Crystal record: LuNiGe3 (Cmmm)

The starting structure is Materials Project mp-1079715.

Method
VASP relaxed the atoms and the lattice in PBE, with PBE PAW potentials (Ni_pv, Ge_d, Lu_3), a 520 eV cutoff, Gaussian smearing of 0.1 eV and 7×6×6 k-points along the computed cell's own vectors. The spins are collinear and spin–orbit coupling is left out, so no moment has an orbital part. An atom's moment is the part within a sphere round it, so the atoms' moments needn't add up to the cell's.

Computing times, on virtual CPUs of a shared Intel Xeon server
Method | k-points | Work | Runs | Total CPU time
PBE (VASP) | 7×6×6 | 1 cell of 10 atoms, relaxed | 7 | 7.1 h
A total includes any relaxation, mostly from another method's geometry, and further runs for band edges, spin states, other properties or references, whose cells and meshes can differ.

The PBE formation energy is against the pure elements, each relaxed by the same method, and has no fitted corrections. In a test on known compounds, such values lay typically 0.05 eV per atom from measured enthalpies, and over 0.18 in one case of ten. It doesn't show whether the crystal is stable against other compounds.

Structure
The crystal is orthorhombic (Cmmm). Its 10-atom cell in POSCAR format:
LuNiGe3
1.0
0 0 -4.0437
-4.0742 0 0
-2.0371 10.8034 0
Ni Ge Lu
2 6 2
Direct
0 0.3879 0.2242
0 0.6121 0.7758
0 0.2828 0.4344
0 0.7172 0.5656
0.5 0.4424 0.1152
0.5 0.5576 0.8848
0 0.0578 0.8843
0 0.9422 0.1157
0.5 0.1682 0.6636
0.5 0.8318 0.3364

Spin moments in μB, in the same order of atoms:
PBE: 0.00 0.00 0.00 0.00 0.00 0.00 0.00 0.00 0.00 0.00

Results
Net spin moment of the 10-atom cell: PBE gives 0.00 μB
Formation energy: PBE gives −0.507 eV/atom
Volume: PBE gives 17.80 Å³ per atom

In PBE the state given has no atom with a moment of 0.1 μB or more, and no gap or one of under 0.1 eV. Its spins started with sizes of 1.5 μB on Ni. The crystal was first relaxed from a start with parallel spins, and two other patterns of signs were then tried at that geometry. Both ended with much the same moments as the first. An order that wasn't tried may lie lower. The relaxation kept the symmetry of the atoms and their starting spins. Any distortions of under 0.02 Å were then averaged out.